Relaxed structures: ThSiO4

The outermost plane of O on both faces of a (110) film of ThSiO4 was replaced by S or Se. The film has 30 atoms in its cell. They relaxed, at the in-plane lattice that an earlier step gave it.

A (110) film of ThSiO4, about 13 Å thick, relaxed in PBEsol:
30
Lattice="5.9451 0.0002 0 -2.6057 5.3437 0 0 0 24.8705" pbc="T T F"
O 0.434 1.991 6.484
O 2.906 3.353 6.484
Si 1.67 2.672 7.309
Th 0 0 7.456
O 1.998 1.308 8.247
O 1.341 4.036 8.247
O 4.879 1.297 9.037
O -1.54 4.046 9.037
Th 2.973 0 9.91
Si -1.303 2.672 9.919
O 3.332 2.25 10.809
O 0.007 3.094 10.809
O 1.311 0.423 11.539
O 2.028 4.921 11.539
Si 0 0 12.435
Th 1.67 2.672 12.435
O -0.195 1.364 13.332
O 3.534 3.98 13.332
O 2.778 1.363 14.061
O 0.562 3.981 14.061
Si 2.973 0 14.952
Th -1.303 2.672 14.96
O 4.312 0.39 15.834
O -0.972 4.954 15.834
O 0.3 2.37 16.623
O 3.04 2.974 16.623
Th 0 0 17.414
Si 1.67 2.672 17.561
O 1.599 1.262 18.386
O 1.74 4.082 18.386

A (110) film of ThSiO4, about 13 Å thick, relaxed in r2SCAN:
30
Lattice="5.9451 0.0002 0 -2.6057 5.3437 0 0 0 24.8705" pbc="T T F"
O 0.437 2.007 6.449
O 2.903 3.337 6.449
Si 1.67 2.672 7.275
Th 0 0 7.409
O 2.001 1.317 8.207
O 1.339 4.027 8.207
O 4.883 1.306 9.016
O -1.544 4.037 9.016
Th 2.973 0 9.891
Si -1.303 2.672 9.896
O 3.339 2.257 10.787
O 0 3.087 10.787
O 1.305 0.415 11.541
O 2.035 4.929 11.541
Si 0 0 12.435
Th 1.67 2.672 12.435
O -0.199 1.355 13.33
O 3.538 3.989 13.33
O 2.775 1.354 14.084
O 0.565 3.99 14.084
Si 2.973 0 14.974
Th -1.303 2.672 14.979
O 4.306 0.382 15.854
O -0.966 4.962 15.854
O 0.307 2.375 16.663
O 3.033 2.969 16.663
Th 0 0 17.461
Si 1.67 2.672 17.595
O 1.612 1.272 18.422
O 1.727 4.072 18.422

A (110) film of ThSiO4, about 13 Å thick, with S for the outermost O, relaxed in PBEsol:
30
Lattice="5.9451 0.0002 0 -2.6057 5.3437 0 0 0 24.902" pbc="T T F"
S 0.117 2.176 5.944
S 3.223 3.168 5.944
Si 1.67 2.672 7.237
Th 0 0 7.504
O 1.874 1.309 8.229
O 1.465 4.035 8.229
O 4.836 1.298 9.077
O -1.497 4.046 9.077
Th 2.973 0 9.914
Si -1.303 2.672 9.955
O 3.321 2.252 10.831
O 0.019 3.092 10.831
O 1.315 0.417 11.553
O 2.025 4.927 11.553
Si 0 0 12.451
Th 1.67 2.672 12.451
O -0.201 1.365 13.349
O 3.541 3.979 13.349
O 2.771 1.372 14.071
O 0.569 3.972 14.071
Si 2.973 0 14.947
Th -1.303 2.672 14.988
O 4.293 0.428 15.825
O -0.953 4.915 15.825
O 0.355 2.258 16.673
O 2.985 3.086 16.673
Th 0 0 17.398
Si 1.67 2.672 17.665
S 1.905 1.059 18.958
S 1.435 4.285 18.958

A (110) film of ThSiO4, about 13 Å thick, with S for the outermost O, relaxed in r2SCAN:
30
Lattice="5.9451 0.0002 0 -2.6057 5.3437 0 0 0 24.902" pbc="T T F"
S 0.134 2.17 5.888
S 3.205 3.174 5.888
Si 1.67 2.672 7.191
Th 0 0 7.456
O 1.882 1.323 8.179
O 1.458 4.021 8.179
O 4.84 1.307 9.059
O -1.501 4.037 9.059
Th 2.973 0 9.893
Si -1.303 2.672 9.935
O 3.327 2.259 10.81
O 0.012 3.085 10.81
O 1.308 0.409 11.554
O 2.031 4.934 11.554
Si 0 0 12.451
Th 1.67 2.672 12.451
O -0.205 1.355 13.348
O 3.545 3.989 13.348
O 2.767 1.363 14.092
O 0.572 3.981 14.092
Si 2.973 0 14.967
Th -1.303 2.672 15.009
O 4.287 0.42 15.843
O -0.947 4.923 15.843
O 0.364 2.271 16.723
O 2.975 3.073 16.723
Th 0 0 17.446
Si 1.67 2.672 17.711
S 1.891 1.072 19.014
S 1.448 4.272 19.014

A (110) film of ThSiO4, about 13 Å thick, with Se for the outermost O, relaxed in PBEsol:
30
Lattice="5.9451 0.0002 0 -2.6057 5.3437 0 0 0 24.902" pbc="T T F"
Se 0.114 2.086 5.703
Se 3.226 3.258 5.703
Si 1.67 2.672 7.195
Th 0 0 7.524
O 1.885 1.324 8.211
O 1.454 4.02 8.211
O 4.829 1.305 9.08
O -1.49 4.038 9.08
Th 2.973 0 9.908
Si -1.303 2.672 9.967
O 3.321 2.25 10.839
O 0.019 3.094 10.839
O 1.313 0.417 11.549
O 2.026 4.927 11.549
Si 0 0 12.451
Th 1.67 2.672 12.451
O -0.201 1.363 13.353
O 3.541 3.981 13.353
O 2.773 1.373 14.063
O 0.566 3.971 14.063
Si 2.973 0 14.935
Th -1.303 2.672 14.994
O 4.283 0.431 15.822
O -0.943 4.913 15.822
O 0.364 2.275 16.691
O 2.976 3.069 16.691
Th 0 0 17.378
Si 1.67 2.672 17.707
Se 1.825 1.017 19.199
Se 1.514 4.327 19.199

A (110) film of ThSiO4, about 13 Å thick, with Se for the outermost O, relaxed in r2SCAN:
30
Lattice="5.9451 0.0002 0 -2.6057 5.3437 0 0 0 24.902" pbc="T T F"
Se 0.131 2.073 5.645
Se 3.208 3.27 5.645
Si 1.67 2.672 7.144
Th 0 0 7.477
O 1.895 1.338 8.157
O 1.444 4.006 8.157
O 4.835 1.314 9.065
O -1.495 4.03 9.065
Th 2.973 0 9.886
Si -1.303 2.672 9.948
O 3.327 2.256 10.819
O 0.012 3.087 10.819
O 1.306 0.409 11.55
O 2.033 4.935 11.55
Si 0 0 12.451
Th 1.67 2.672 12.451
O -0.205 1.353 13.351
O 3.545 3.99 13.351
O 2.77 1.364 14.083
O 0.57 3.98 14.083
Si 2.973 0 14.954
Th -1.303 2.672 15.016
O 4.278 0.422 15.837
O -0.938 4.921 15.837
O 0.372 2.29 16.745
O 2.967 3.054 16.745
Th 0 0 17.425
Si 1.67 2.672 17.758
Se 1.806 1.027 19.257
Se 1.533 4.317 19.257
